Relaxed structures: Cu2InAlO4

One point defect at a time was put into Cu2InAlO4: Al-on-Cu antisite; Al-on-In antisite. The perfect cell has 32 atoms. Its lattice was held, and the atoms relaxed.

A neutral Al-on-Cu antisite in Cu2InAlO4 (P-3m1), 32-atom cell, relaxed in PBEsol (VASP):
32
Lattice="3.0688 -5.3153 0 3.0688 5.3153 0 0 0 11.5365" pbc="T T T"
Al 4.6 -2.607 0.04
Al 6.131 0.007 0.007
O 3.098 -3.541 0.879
O 1.523 -0.86 0.895
O 4.602 -0.854 0.908
O 3.041 1.776 0.88
Cu 3.11 -3.588 2.726
Cu 4.615 -0.864 2.747
Cu 1.524 -0.849 2.735
Cu 3.036 1.735 2.726
O 3.08 -3.59 4.557
O 1.544 -0.891 4.561
O 4.616 -0.909 4.569
O 3.07 1.73 4.557
In 1.539 2.621 5.729
In 4.609 2.639 5.721
In 3.086 -0.03 5.768
In 3.077 5.281 5.768
O 3.077 -1.808 6.927
O 4.622 0.885 6.948
O 3.062 3.498 6.938
O 1.554 0.826 7.03
Cu 3.167 -1.915 8.793
Cu 4.698 0.974 8.789
Al 1.392 1.263 8.781
Cu 2.933 3.427 8.789
O 1.543 0.843 10.554
O 4.603 0.911 10.642
O 3.057 3.564 10.649
O 3.062 -1.739 10.663
Al 1.531 -2.635 11.532
Al 3.066 0.01 11.535

A neutral Al-on-In antisite in Cu2InAlO4 (P-3m1), 32-atom cell, relaxed in PBEsol (VASP):
{"group": "P-3m1", "cell": {"a": 6.138, "c": 11.537}, "sites": [["Al", "1a", 0, 0, 0], ["Al", "1b", 0, 0, 0.5], ["Al", "3e", 0, 0.5, 0], ["Cu", "2d", "1/3", "2/3", 0.238], ["Cu", "6i", 0.1546, 0.3091, 0.757], ["In", "3f", 0, 0.5, 0.5], ["O", "2d", "1/3", "2/3", 0.0774], ["O", "2d", "1/3", "2/3", 0.3975], ["O", "6i", 0.1506, 0.3011, 0.595], ["O", "6i", 0.166, 0.3319, 0.9191]]}
